Relaxed structures: ZrRu2Nb2N5

In ZrRu2Nb2N5, every Ru atom was replaced by V or Hf. Each began in the structure of ZrRu2Nb2N5, and the atoms and the lattice relaxed within its symmetry.

ZrHf2Nb2N5 (Imm2), unstable to distortion according to a learned potential, relaxed in PBE (Quantum ESPRESSO):
{"group": "Imm2", "cell": {"a": 3.175, "b": 4.516, "c": 15.937}, "sites": [["Hf", "2a", 0, 0, 0.1994], ["Hf", "2a", 0, 0, 0.8039], ["N", "2b", 0, 0.5, 0.2025], ["N", "2b", 0, 0.5, 0.4009], ["N", "2b", 0, 0.5, 0.6007], ["N", "2b", 0, 0.5, 0.7989], ["N", "2b", 0, 0.5, 0.9969], ["Nb", "2a", 0, 0, 0.4011], ["Nb", "2a", 0, 0, 0.9994], ["Zr", "2a", 0, 0, 0.5964]]}

ZrHf2Nb2N5 (Imm2), held on the lattice of ZrRu2Nb2N5, relaxed in PBE (Quantum ESPRESSO):
{"group": "Imm2", "cell": {"a": 3.258, "b": 4.38, "c": 14.871}, "sites": [["Hf", "2a", 0, 0, 0.1996], ["Hf", "2a", 0, 0, 0.8037], ["N", "2b", 0, 0.5, 0.2019], ["N", "2b", 0, 0.5, 0.4013], ["N", "2b", 0, 0.5, 0.6001], ["N", "2b", 0, 0.5, 0.7997], ["N", "2b", 0, 0.5, 0.9969], ["Nb", "2a", 0, 0, 0.4008], ["Nb", "2a", 0, 0, 0.9997], ["Zr", "2a", 0, 0, 0.5963]]}
